Relaxed structures: SnGe

The crystal structure of SnGe was changed from P-3m1 to wurtzite, NiAs type or zinc blende. The composition was held, and the atoms and the lattice relaxed within each structure's symmetry.

SnGe (P-3m1), relaxed in WC (SIESTA):
{"group": "P-3m1", "cell": {"a": 4.332, "c": 7.239}, "sites": [["Ge", "2d", "1/3", "2/3", 0.9509], ["Sn", "2d", "1/3", "2/3", 0.5815]]}

SnGe (P63/mmc), relaxed in LDA (GPAW) (doubtful: it relaxed to a cell whose proportions differ from the given one's by over 8%):
{"group": "P6_3/mmc", "cell": {"a": 3.833, "c": 7.151}, "sites": [["Ge", "2c", "1/3", "2/3", 0.25], ["Sn", "2a", 0, 0, 0]]}
